Relaxed structures: Ga3Al2BAs6

One point defect at a time was put into Ga3Al2BAs6: B-on-Ga antisite (site 1 of 3); Al-on-Ga antisite (site 3 of 3); F interstitial. The perfect cell has 48 atoms. Its lattice was held, and the atoms relaxed.

A neutral B-on-Ga antisite (site 1 of 3) in Ga3Al2BAs6 (P3m1), 48-atom cell, relaxed in r2SCAN (VASP):
{"group": "P3m1", "cell": {"a": 7.838, "c": 19.262}, "sites": [["Al", "1b", "1/3", "2/3", 0.1711], ["Al", "1c", "2/3", "1/3", 0.3399], ["Al", "3d", 0.1662, 0.3325, 0.3426], ["Al", "3d", 0.3268, 0.1634, 0.1669], ["As", "1a", 0, 0, 0.1113], ["As", "1a", 0, 0, 0.6121], ["As", "1b", "1/3", "2/3", 0.2984], ["As", "1b", "1/3", "2/3", 0.7907], ["As", "1c", "2/3", "1/3", 0.4701], ["As", "1c", "2/3", "1/3", 0.9547], ["As", "3d", 0.0003, 0.5002, 0.1265], ["As", "3d", 0.0012, 0.5006, 0.6128], ["As", "3d", 0.1516, 0.3032, 0.9603], ["As", "3d", 0.1667, 0.3335, 0.471], ["As", "3d", 0.3302, 0.1651, 0.2954], ["As", "3d", 0.3327, 0.1663, 0.7839], ["B", "1a", 0, 0, 0.5049], ["B", "1a", 0, 0, 0.9989], ["B", "3d", 0.0018, 0.5009, 0.505], ["Ga", "1b", "1/3", "2/3", 0.6609], ["Ga", "1c", "2/3", "1/3", 0.8278], ["Ga", "3d", 0.1635, 0.327, 0.8321], ["Ga", "3d", 0.3331, 0.1666, 0.657], ["Ga", "3d", 0.5002, 0.0005, 0.9997]]}

A neutral B-on-Ga antisite (site 1 of 3) in Ga3Al2BAs6 (P3m1), 48-atom cell, relaxed in PBEsol (GPAW):
{"group": "P3m1", "cell": {"a": 7.847, "c": 19.321}, "sites": [["Al", "1b", "1/3", "2/3", 0.1718], ["Al", "1c", "2/3", "1/3", 0.3403], ["Al", "3d", 0.1661, 0.3323, 0.3433], ["Al", "3d", 0.3255, 0.1628, 0.1672], ["As", "1a", 0, 0, 0.1103], ["As", "1a", 0, 0, 0.6109], ["As", "1b", "1/3", "2/3", 0.299], ["As", "1b", "1/3", "2/3", 0.7909], ["As", "1c", "2/3", "1/3", 0.4707], ["As", "1c", "2/3", "1/3", 0.9546], ["As", "3d", 0.0003, 0.5001, 0.127], ["As", "3d", 0.0016, 0.5008, 0.6117], ["As", "3d", 0.1504, 0.3008, 0.9609], ["As", "3d", 0.1667, 0.3334, 0.4716], ["As", "3d", 0.3299, 0.165, 0.2955], ["As", "3d", 0.3324, 0.1662, 0.7833], ["B", "1a", 0, 0, 0.5042], ["B", "1a", 0, 0, 0.999], ["B", "3d", 0.002, 0.501, 0.5043], ["Ga", "1b", "1/3", "2/3", 0.6609], ["Ga", "1c", "2/3", "1/3", 0.8276], ["Ga", "3d", 0.1632, 0.3263, 0.8325], ["Ga", "3d", 0.3332, 0.1666, 0.6562], ["Ga", "3d", 0.5, 0.0001, 0]]}

A neutral Al-on-Ga antisite (site 3 of 3) in Ga3Al2BAs6 (P3m1), 48-atom cell, relaxed in r2SCAN (VASP):
{"group": "P3m1", "cell": {"a": 7.838, "c": 19.262}, "sites": [["Al", "1a", 0, 0, 0.3434], ["Al", "1a", 0, 0, 0.8279], ["Al", "1c", "2/3", "1/3", 0.1712], ["Al", "3d", 0, 0.5, 0.3433], ["Al", "3d", 0.1667, 0.3334, 0.1712], ["As", "1a", 0, 0, 0.4713], ["As", "1a", 0, 0, 0.9549], ["As", "1b", "1/3", "2/3", 0.1266], ["As", "1b", "1/3", "2/3", 0.6119], ["As", "1c", "2/3", "1/3", 0.2985], ["As", "1c", "2/3", "1/3", 0.7834], ["As", "3d", 0, 0.5, 0.4713], ["As", "3d", 0.1665, 0.3329, 0.7833], ["As", "3d", 0.1667, 0.3333, 0.2985], ["As", "3d", 0.3333, 0.1667, 0.612], ["As", "3d", 0.3334, 0.1667, 0.1267], ["As", "3d", 0.5, 0.0001, 0.9549], ["B", "1b", "1/3", "2/3", 0.5047], ["B", "3d", 0.3333, 0.1667, 0.5048], ["Ga", "1b", "1/3", "2/3", 0.9995], ["Ga", "1c", "2/3", "1/3", 0.6565], ["Ga", "3d", 0.0003, 0.5002, 0.8279], ["Ga", "3d", 0.1668, 0.3337, 0.6564], ["Ga", "3d", 0.3333, 0.1666, 0.9997]]}

A neutral Al-on-Ga antisite (site 3 of 3) in Ga3Al2BAs6 (P3m1), 48-atom cell, relaxed in PBEsol (GPAW):
{"group": "P3m1", "cell": {"a": 7.847, "c": 19.321}, "sites": [["Al", "1a", 0, 0, 0.3441], ["Al", "1a", 0, 0, 0.8278], ["Al", "1c", "2/3", "1/3", 0.1719], ["Al", "3d", 0, 0.5, 0.3441], ["Al", "3d", 0.1667, 0.3333, 0.1719], ["As", "1a", 0, 0, 0.4719], ["As", "1a", 0, 0, 0.9546], ["As", "1b", "1/3", "2/3", 0.1271], ["As", "1b", "1/3", "2/3", 0.6107], ["As", "1c", "2/3", "1/3", 0.299], ["As", "1c", "2/3", "1/3", 0.7828], ["As", "3d", 0.0001, 0.5, 0.4719], ["As", "3d", 0.1662, 0.3324, 0.7827], ["As", "3d", 0.1667, 0.3333, 0.299], ["As", "3d", 0.3333, 0.1667, 0.6108], ["As", "3d", 0.3334, 0.1667, 0.1271], ["As", "3d", 0.5, 0, 0.9548], ["B", "1b", "1/3", "2/3", 0.504], ["B", "3d", 0.3333, 0.1666, 0.5041], ["Ga", "1b", "1/3", "2/3", 0], ["Ga", "1c", "2/3", "1/3", 0.6559], ["Ga", "3d", 0.0003, 0.5002, 0.8277], ["Ga", "3d", 0.1668, 0.3335, 0.6558], ["Ga", "3d", 0.3332, 0.1666, 0]]}

A neutral F interstitial in Ga3Al2BAs6 (P3m1), 48-atom cell, spin-polarized, relaxed in r2SCAN (VASP):
49
Lattice="3.9189 -6.7877 0 3.9189 6.7877 0 0 0 19.2622" pbc="T T T"
Ga 1.973 -3.401 0.038
Ga 0.024 -0.008 0.002
Ga 3.908 0.006 -0.002
Ga 1.979 3.377 0.002
As 0.006 -0.001 2.449
As 3.867 0.03 2.44
As 1.963 3.389 2.449
As 1.962 -3.395 2.49
Al 5.837 -1.108 3.214
Al 3.928 -4.531 3.323
Al 1.948 -1.135 3.357
Al 3.916 2.275 3.357
As 5.778 -1.073 5.633
As 3.953 -4.545 5.778
As 1.934 -1.147 5.828
As 3.92 2.292 5.828
Al 3.931 -2.284 6.638
Al 5.903 1.132 6.638
Al 3.782 4.604 6.555
Al 1.984 1.117 6.691
F 5.326 3.713 8.813
As 3.218 4.93 8.936
As 4.102 -2.344 9.119
As 6.04 1.014 9.119
As 2.039 1.085 9.148
B 2.363 -3.627 9.673
B 5.894 -3.31 9.788
B 7.773 -0.055 9.788
B 3.998 -0.046 9.767
As 2.015 -3.426 11.725
As 0.021 -0.031 11.844
As 3.969 -0.029 11.823
As 1.997 3.392 11.844
Ga 2.002 -1.172 12.631
Ga 3.975 2.246 12.631
Ga 3.949 -4.542 12.674
Ga 5.909 -1.149 12.732
As 3.942 -4.538 15.112
As 1.99 -1.161 15.084
As 3.96 2.251 15.084
As 5.9 -1.144 15.16
Ga 1.993 1.112 15.927
Ga 3.936 -2.282 15.99
Ga 5.904 1.126 15.99
Ga 3.953 4.506 15.969
As 3.929 -2.27 18.434
As 1.967 1.127 18.372
As 5.89 1.127 18.434
As 3.942 4.512 18.416

A neutral F interstitial in Ga3Al2BAs6 (P3m1), 48-atom cell, spin-polarized, relaxed in PBEsol (GPAW):
49
Lattice="3.9235 -6.7957 0 3.9235 6.7957 0 0 0 19.3208" pbc="T T T"
Ga 0.021 -0.004 0.007
Ga 3.902 0.012 -0.001
Ga 1.976 3.382 0.007
Ga 1.972 -3.404 0.059
As 3.86 0.036 2.449
As 1.962 -3.398 2.518
As 0.008 0.001 2.464
As 1.965 3.391 2.464
Al 5.838 -1.105 3.216
Al 3.933 -4.536 3.35
Al 1.949 -1.134 3.388
Al 3.919 2.277 3.388
As 5.777 -1.07 5.641
As 3.957 -4.55 5.81
As 1.94 -1.147 5.861
As 3.925 2.291 5.861
Al 3.779 4.614 6.573
Al 3.942 -2.284 6.675
Al 1.984 1.12 6.732
Al 5.911 1.126 6.675
F 5.339 3.713 8.814
As 3.223 4.935 8.962
As 4.115 -2.333 9.161
As 6.04 1.001 9.161
As 2.034 1.091 9.196
B 2.361 -3.629 9.682
B 5.908 -3.329 9.809
B 4.025 -0.059 9.789
B 7.799 -0.054 9.809
As 2.015 -3.428 11.725
As 3.984 -0.035 11.841
As 0.026 -0.031 11.861
As 2.002 3.391 11.861
Ga 3.949 -4.545 12.698
Ga 2.011 -1.176 12.66
Ga 3.986 2.244 12.66
Ga 5.925 -1.156 12.766
As 3.939 -4.54 15.142
As 1.991 -1.164 15.117
As 3.965 2.255 15.117
As 5.91 -1.147 15.204
Ga 3.939 -2.284 16.04
Ga 1.991 1.116 15.96
Ga 5.909 1.129 16.04
Ga 3.96 4.509 16.024
As 1.96 1.133 18.413
As 3.928 -2.271 18.493
As 5.892 1.132 18.493
As 3.946 4.517 18.477
